Relaxed structures: Ti2CN

The amount of Hf in Ti2CN was varied, by putting it in place of one Ti atom in cells of 36, 16 and 8 atoms. In each cell the atoms and the lattice relaxed.

Hf substituting for Ti in Ti2CN (P-3m1), 5.56% Hf, relaxed in PBE (Quantum ESPRESSO):
{"group": "R3m", "cell": {"a": 9.009, "c": 15.5}, "sites": [["C", "9b", 0.2191, 0.4381, 0.6094], ["C", "9b", 0.2218, 0.1109, 0.2785], ["C", "9b", 0.2219, 0.1109, 0.6106], ["Hf", "3a", 0, 0, 0.0291], ["N", "9b", 0.2196, 0.4393, 0.7799], ["N", "9b", 0.2214, 0.1107, 0.7774], ["N", "9b", 0.2222, 0.4444, 0.1109], ["Ti", "3a", 0, 0, 0.36], ["Ti", "3a", 0, 0, 0.6928], ["Ti", "9b", 0.1103, 0.5552, 0.8645], ["Ti", "9b", 0.1105, 0.221, 0.5283], ["Ti", "9b", 0.1107, 0.5553, 0.5277], ["Ti", "18c", 0.0026, 0.3339, 0.3595]]}

Hf substituting for Ti in Ti2CN (P-3m1), 12.5% Hf, relaxed in PBE (Quantum ESPRESSO):
16
Lattice="-3.0203 0.0003 -5.1962 3.0203 0.0003 -5.1962 -3.0203 -5.2307 0.0004" pbc="T T T"
C -1.51 -2.577 -7.818
C -0.037 -0.017 -7.82
Ti -4.53 -4.363 -6.532
Hf -1.51 -4.361 -6.475
Ti -3.02 -1.741 -6.531
Ti 0 -1.741 -6.531
N -1.51 -2.583 -5.165
N -2.986 -0.014 -5.172
N -0.035 -0.014 -5.172
Ti -3.027 -3.479 -3.867
Ti 0.007 -3.479 -3.867
Ti -1.51 -0.873 -3.9
Ti 1.51 -0.881 -3.869
C -1.51 -2.618 -2.593
C 0.037 -0.017 -2.623
N -1.51 -2.621 -0.006

Hf substituting for Ti in Ti2CN (P-3m1), 25% Hf, relaxed in PBE (Quantum ESPRESSO):
8
Lattice="3.0559 0 0 -1.5279 2.6465 0 0 0 10.4161" pbc="T T T"
Ti 0 1.764 1.218
C 0 0 2.492
Hf 1.528 0.882 3.871
N 0 0 5.295
Ti 0 1.764 6.642
C 0 0 7.851
Ti 1.528 0.882 9.123
N 0 0 10.381

Hf substituting for Ti in Ti2CN (P-3m1), 25% Hf, relaxed in r2SCAN (VASP):
8
Lattice="3.0435 0 0 -1.5217 2.6357 0 0 0 10.4225" pbc="T T T"
Ti 0 1.757 1.231
C 0 0 2.506
Hf 1.522 0.879 3.88
N 0 0 5.284
Ti 0 1.757 6.638
C 0 0 7.849
Ti 1.522 0.879 9.124
N 0 0 10.39
